Relaxed structures: ZrI3

The amount of Te in ZrI3 was varied, by putting it in place of one I atom in cells of 24 and 8 atoms. In each cell the atoms and the lattice relaxed.

ZrI3 (P63/mcm), relaxed in r2SCAN+D3(BJ) (our DFT code):
{"group": "P6_3/mcm", "cell": {"a": 7.351, "c": 6.538}, "sites": [["I", "6g", 0, 0.3277, 0.25], ["Zr", "2b", 0, 0, 0]]}

ZrI3 (P63/mcm), relaxed in rVV10 (our DFT code):
{"group": "P6_3/mcm", "cell": {"a": 7.278, "c": 6.56}, "sites": [["I", "6g", 0, 0.3356, 0.25], ["Zr", "2b", 0, 0, 0]]}

ZrI3 (P63/mcm), relaxed in vdW-DF3-opt1 (Quantum ESPRESSO):
{"group": "P6_3/mcm", "cell": {"a": 7.212, "c": 6.453}, "sites": [["I", "6g", 0, 0.3339, 0.25], ["Zr", "2b", 0, 0, 0]]}

ZrI3 (P63/mcm), relaxed in LDA (CP2K):
{"group": "P6_3/mcm", "cell": {"a": 7.124, "c": 6.394}, "sites": [["I", "6g", 0, 0.3351, 0.25], ["Zr", "2b", 0, 0, 0]]}

Te substituting for I in ZrI3 (P63/mcm), 5.56% Te, relaxed in r2SCAN+D3(BJ) (our DFT code):
24
Lattice="3.6705 6.3539 6.5882 3.6705 -6.3539 6.5882 7.3504 0 -6.5933" pbc="T T T"
Zr 7.433 0 -3.366
I 8.53 -2.087 -1.624
I 4.978 0 -1.615
I 8.53 2.087 -1.624
Zr 7.35 0 0.01
Zr 0.09 0 0.078
I 9.749 -4.315 1.644
I 9.749 4.315 1.644
I 6.143 -2.073 1.663
Te 2.377 0 1.652
I 9.751 0 1.658
I 6.143 2.073 1.663
Zr 7.346 0 3.283
I 4.85 -4.27 4.912
I 8.547 -2.071 4.939
I 4.95 0 4.935
I 12.323 0 4.898
I 8.547 2.071 4.939
I 4.85 4.27 4.912
Zr 7.34 0 6.597
I 6.144 -2.086 8.215
I 9.745 0 8.223
I 6.144 2.086 8.215
Zr 7.343 0 9.857

Te substituting for I in ZrI3 (P63/mcm), 5.56% Te, relaxed in rVV10 (our DFT code):
24
Lattice="3.6398 6.296 6.6353 3.6398 -6.296 6.6353 7.2875 0 -6.6398" pbc="T T T"
Zr 7.376 0 -3.392
I 8.478 -2.118 -1.638
I 4.883 0 -1.631
I 8.478 2.118 -1.638
Zr 7.287 0 0
Zr 0.096 0 0.08
I 9.641 -4.231 1.657
I 6.062 -2.094 1.674
Te 2.417 0 1.664
I 9.716 0 1.666
I 6.062 2.094 1.674
I 9.641 4.231 1.657
Zr 7.285 0 3.311
I 4.834 -4.183 4.948
I 12.166 0 4.936
I 4.834 4.183 4.948
I 8.502 -2.098 4.974
I 4.858 0 4.971
I 8.502 2.098 4.974
Zr 7.278 0 6.641
I 6.067 -2.111 8.276
I 9.711 0 8.286
I 6.067 2.111 8.276
Zr 7.281 0 9.938

Te substituting for I in ZrI3 (P63/mcm), 5.56% Te, relaxed in vdW-DF3-opt1 (Quantum ESPRESSO):
24
Lattice="3.6117 6.2464 6.5316 3.6117 -6.2464 6.5316 7.236 0 -6.5386" pbc="T T T"
Zr 7.319 0 -3.336
I 8.407 -2.089 -1.616
I 4.864 0 -1.611
I 8.407 2.089 -1.616
Zr 7.236 0 -0.004
Zr 0.091 0 0.072
I 9.575 -4.215 1.628
I 6.025 -2.061 1.645
Te 2.387 0 1.639
I 9.628 0 1.638
I 6.025 2.061 1.645
I 9.575 4.215 1.628
Zr 7.232 0 3.259
I 4.788 -4.162 4.874
I 8.431 -2.067 4.896
I 4.84 0 4.891
I 12.094 0 4.858
I 8.431 2.067 4.896
I 4.788 4.162 4.874
Zr 7.225 0 6.537
I 6.032 -2.08 8.147
I 6.032 2.08 8.147
I 9.623 0 8.157
Zr 7.228 0 9.785

Te substituting for I in ZrI3 (P63/mcm), 5.56% Te, relaxed in HSE06+D3(BJ) (our DFT code):
24
Lattice="3.5468 6.1357 6.4819 3.5468 -6.1357 6.4819 7.0972 0 -6.484" pbc="T T T"
Zr 7.182 0 -3.301
I 8.271 -2.072 -1.594
I 4.746 0 -1.596
I 8.271 2.072 -1.594
Zr 7.1 0 0.014
Zr 0.091 0 0.068
I 9.391 -4.111 1.62
I 5.893 -2.052 1.632
Te 2.366 0 1.623
I 9.481 0 1.631
I 5.893 2.052 1.632
I 9.391 4.111 1.62
Zr 7.093 0 3.229
I 4.722 -4.069 4.833
I 11.842 0 4.836
I 4.722 4.069 4.833
I 8.284 -2.055 4.861
I 4.716 0 4.856
I 8.284 2.055 4.861
Zr 7.086 0 6.495
I 5.901 -2.072 8.087
I 9.474 0 8.089
I 5.901 2.072 8.087
Zr 7.094 0 9.697

Te substituting for I in ZrI3 (P63/mcm), 5.56% Te, relaxed in LDA (CP2K):
24
Lattice="3.5708 6.1748 6.4764 3.5708 -6.1748 6.4764 7.1522 0 -6.4822" pbc="T T T"
Zr 7.232 0 -3.309
I 8.312 -2.07 -1.603
I 4.804 0 -1.596
I 8.312 2.07 -1.603
Zr 7.155 0 -0.002
Zr 0.086 0 0.071
I 9.454 -4.162 1.615
I 5.95 -2.04 1.634
Te 2.361 0 1.623
I 9.525 0 1.625
I 5.95 2.04 1.634
I 9.454 4.162 1.615
Zr 7.152 0 3.234
I 4.735 -4.109 4.835
I 11.95 0 4.817
I 4.735 4.109 4.835
I 8.341 -2.05 4.853
I 4.782 0 4.851
I 8.341 2.05 4.853
Zr 7.147 0 6.479
I 5.964 -2.06 8.079
I 9.522 0 8.09
I 5.964 2.06 8.079
Zr 7.15 0 9.705

Te substituting for I in ZrI3 (P63/mcm), 16.7% Te, spin-polarized, relaxed in r2SCAN+D3(BJ) (our DFT code):
8
Lattice="0 0 -6.7258 3.6454 -6.2875 0 -3.6454 -6.2875 0" pbc="T T T"
Zr -3.564 -6.288 -6.658
I 2.376 -8.303 -5.044
Te -1.302 -6.288 -5.044
I 2.376 -4.272 -5.044
Zr -3.564 -6.288 -3.431
I 1.171 -10.508 -1.681
I 1.335 -6.288 -1.681
I 1.171 -2.067 -1.681

Te substituting for I in ZrI3 (P63/mcm), 16.7% Te, spin-polarized, relaxed in rVV10 (our DFT code):
8
Lattice="0 0 -6.7547 3.6165 -6.2338 0 -3.6165 -6.2338 0" pbc="T T T"
Zr -3.532 -6.234 -6.689
I 2.327 -8.274 -5.066
Te -1.236 -6.234 -5.066
I 2.327 -4.194 -5.066
Zr -3.532 -6.234 -3.443
I 1.186 -10.37 -1.689
I 1.273 -6.234 -1.689
I 1.186 -2.097 -1.689

Te substituting for I in ZrI3 (P63/mcm), 16.7% Te, spin-polarized, relaxed in LDA (CP2K):
8
Lattice="0 0 -6.5829 3.5429 -6.1086 0 -3.5429 -6.1086 0" pbc="T T T"
Zr -3.46 -6.109 -6.525
I 2.275 -8.095 -4.937
Te -1.21 -6.109 -4.937
I 2.275 -4.122 -4.937
Zr -3.46 -6.109 -3.349
I 1.163 -10.166 -1.646
I 1.256 -6.109 -1.646
I 1.163 -2.051 -1.646
